Relaxed structures: Sc2Au3In

One point defect at a time was put into Sc2Au3In: Sc vacancy (next to 8 Au and 6 In); Sc-on-In antisite. The perfect cell has 36 atoms. Its lattice was held, and the atoms relaxed.

A neutral Sc vacancy (next to 8 Au and 6 In) in Sc2Au3In (P-3m1), 36-atom cell, relaxed in r2SCAN:
{"group": "P-31m", "cell": {"a": 8.245, "c": 11.817}, "sites": [["Au", "2e", 0, 0, 0.2313], ["Au", "4h", "1/3", "2/3", 0.2404], ["Au", "6k", 0, 0.3315, 0.9357], ["Au", "6k", 0, 0.3501, 0.4153], ["In", "6k", 0, 0.315, 0.6608], ["Sc", "1a", 0, 0, 0], ["Sc", "2c", "1/3", "2/3", 0], ["Sc", "2d", "1/3", "2/3", 0.5], ["Sc", "6k", 0, 0.3365, 0.1762]]}

A neutral Sc vacancy (next to 8 Au and 6 In) in Sc2Au3In (P-3m1), 36-atom cell, relaxed in PBEsol:
{"group": "P-31m", "cell": {"a": 8.184, "c": 11.697}, "sites": [["Au", "2e", 0, 0, 0.2329], ["Au", "4h", "1/3", "2/3", 0.2413], ["Au", "6k", 0, 0.3318, 0.9345], ["Au", "6k", 0, 0.3454, 0.4178], ["In", "6k", 0, 0.3189, 0.6634], ["Sc", "1a", 0, 0, 0], ["Sc", "2c", "1/3", "2/3", 0], ["Sc", "2d", "1/3", "2/3", 0.5], ["Sc", "6k", 0, 0.3361, 0.1764]]}

A neutral Sc-on-In antisite in Sc2Au3In (P-3m1), 36-atom cell, relaxed in r2SCAN:
{"group": "P31m", "cell": {"a": 8.245, "c": 11.817}, "sites": [["Au", "1a", 0, 0, 0.4319], ["Au", "1a", 0, 0, 0.9283], ["Au", "2b", "1/3", "2/3", 0.423], ["Au", "2b", "1/3", "2/3", 0.9392], ["Au", "3c", 0, 0.3179, 0.5821], ["Au", "3c", 0, 0.3389, 0.0637], ["Au", "3c", 0, 0.6677, 0.2367], ["Au", "3c", 0, 0.6813, 0.7561], ["In", "2b", "1/3", "2/3", 0.6699], ["In", "3c", 0, 0.3332, 0.3309], ["Sc", "1a", 0, 0, 0.1766], ["Sc", "1a", 0, 0, 0.6718], ["Sc", "2b", "1/3", "2/3", 0.1786], ["Sc", "3c", 0, 0.3414, 0.8248], ["Sc", "3c", 0, 0.6635, 0.4969], ["Sc", "3c", 0, 0.6718, 0.9987]]}

A neutral Sc-on-In antisite in Sc2Au3In (P-3m1), 36-atom cell, relaxed in PBEsol:
{"group": "P31m", "cell": {"a": 8.184, "c": 11.697}, "sites": [["Au", "1a", 0, 0, 0.4319], ["Au", "1a", 0, 0, 0.9267], ["Au", "2b", "1/3", "2/3", 0.4231], ["Au", "2b", "1/3", "2/3", 0.9384], ["Au", "3c", 0, 0.3186, 0.5818], ["Au", "3c", 0, 0.339, 0.0656], ["Au", "3c", 0, 0.6675, 0.2373], ["Au", "3c", 0, 0.6817, 0.755], ["In", "2b", "1/3", "2/3", 0.6706], ["In", "3c", 0, 0.3328, 0.3306], ["Sc", "1a", 0, 0, 0.1761], ["Sc", "1a", 0, 0, 0.6717], ["Sc", "2b", "1/3", "2/3", 0.1785], ["Sc", "3c", 0, 0.3419, 0.8253], ["Sc", "3c", 0, 0.663, 0.4967], ["Sc", "3c", 0, 0.6719, 0.9985]]}
